Relaxed structures: RuO2

The amount of Sb in RuO2 was varied, by putting it in place of one Ru atom in cells of 30 and 12 atoms. In each cell the atoms and the lattice relaxed.

Sb substituting for Ru in RuO2 (I41/amd), 10% Sb, relaxed in PBEsol (Quantum ESPRESSO):
{"group": "I-4", "cell": {"a": 8.574, "c": 9.805}, "sites": [["O", "4e", 0, 0, 0.2124], ["O", "4f", 0, 0.5, 0.0477], ["O", "8g", 0.0957, 0.3001, 0.7044], ["O", "8g", 0.1005, 0.3005, 0.2994], ["O", "8g", 0.1021, 0.7942, 0.9513], ["O", "8g", 0.1029, 0.8008, 0.5447], ["Ru", "2c", 0, 0.5, 0.25], ["Ru", "8g", 0.0938, 0.2992, 0.5015], ["Ru", "8g", 0.1034, 0.7982, 0.748], ["Sb", "2a", 0, 0, 0]]}

Sb substituting for Ru in RuO2 (I41/amd), 25% Sb, relaxed in PBEsol (Quantum ESPRESSO):
{"group": "C222", "cell": {"a": 5.481, "b": 9.785, "c": 5.499}, "sites": [["O", "4g", 0, 0.2133, 0], ["O", "4h", 0, 0.2958, 0.5], ["O", "8l", 0.2475, 0.4543, 0.7417], ["Ru", "2c", 0, 0.5, 0.5], ["Ru", "4k", 0.25, 0.25, 0.7444], ["Sb", "2a", 0, 0, 0]]}
